Crystal record: Cs2Mn3HfF12 (R-3m)

The starting structure is that of Cs2Cu3ZrF12 (R-3m), with Cu replaced by Mn, and Zr replaced by Hf.

VASP relaxed the atoms and the lattice in PBE+U, with PBE PAW potentials (F, Mn_pv, Cs_sv, Hf_pv), a 520 eV cutoff, Gaussian smearing of 0.05 eV, U = 3.9 eV on Mn d and 4×4×4 k-points along the computed cell's own vectors. r2SCAN was run once at that geometry, with no U, from the same starting spins. The spins are collinear and spin–orbit coupling is left out, so no moment has an orbital part. An atom's moment is the part within a sphere round it, so the atoms' moments needn't add up to the cell's. In a test, such moments on V to Ni lay typically 0.2 to 0.4 μB from measured ordered moments. In a test, a search of spin orders like the one below ended with antiparallel spins for three in four known antiferromagnets, and with parallel ones for seven in eight ferromagnets.

Computing times, on virtual CPUs of a shared Intel Xeon server
Method | k-points | Work | Runs | Total CPU time
PBE+U (VASP) | 4×4×4 | 1 cell of 18 atoms, relaxed | 5 | 3.2 h
r2SCAN (VASP) | 4×4×4 | 1 cell of 18 atoms, fixed geometry | 1 | 1.8 h
A total includes any relaxation, mostly from another method's geometry, and further runs for band edges, spin states, other properties or references, whose cells and meshes can differ.

The PBE+U formation energy is against the pure elements, each relaxed by the same method but with no U on Mn. It includes the fitted corrections of Wang et al. (2021) that the Materials Project uses: −0.462 eV for each F and −1.668 eV for each Mn. In a test on known compounds, such values lay typically 0.05 eV per atom from measured enthalpies, and over 0.18 in one case of ten. It doesn't show whether the crystal is stable against other compounds.

Property | Method and value
Net spin moment of the 18-atom cell | PBE+U gives 5.00 μB, r2SCAN gives 5.00 μB
Formation energy | PBE+U gives −3.354 eV/atom
Volume | PBE+U gives 19.22 Å³ per atom

In PBE+U the state given has antiparallel spins that don't cancel, and a gap at the computed k-points. Its spins started with sizes of 5 μB on Mn. The crystal was first relaxed from a start with parallel spins, and one other pattern of signs was then tried at that geometry. That lay 8 meV per atom of Mn below the first state, so it was relaxed in its turn and is the one given. The first had parallel spins, with a net moment of 15.00 μB for this cell. So small a difference leaves the true order open. The relaxation kept the symmetry of the atoms and their starting spins. Any distortions of under 0.02 Å were then averaged out.

The crystal is trigonal (R-3m). Its 18-atom cell in POSCAR format:
Cs2Mn3HfF12
1.0
3.8735 2.2364 6.6578
-3.8735 2.2364 6.6578
0 -4.4728 6.6578
F Mn Cs Hf
12 3 2 1
Direct
0.4337 0.4337 0.8034
0.8034 0.4337 0.4337
0.4337 0.8034 0.4337
0.5663 0.1966 0.5663
0.5663 0.5663 0.1966
0.1966 0.5663 0.5663
0.5767 0.1785 0.1785
0.1785 0.1785 0.5767
0.1785 0.5767 0.1785
0.8215 0.4233 0.8215
0.4233 0.8215 0.8215
0.8215 0.8215 0.4233
0 0.5 0.5
0.5 0 0.5
0.5 0.5 0
0.8993 0.8993 0.8993
0.1007 0.1007 0.1007
0.5 0.5 0.5

Spin moments in μB, in the same order of atoms:
PBE+U: −0.01 0.01 0.01 0.01 −0.01 0.01 0.00 0.04 0.00 0.00 0.00 0.04 4.67 4.67 −4.67 0.00 0.00 0.01
r2SCAN: −0.02 0.02 0.02 0.02 −0.02 0.02 0.00 0.06 0.00 0.00 0.00 0.06 4.62 4.62 −4.61 0.00 0.00 0.01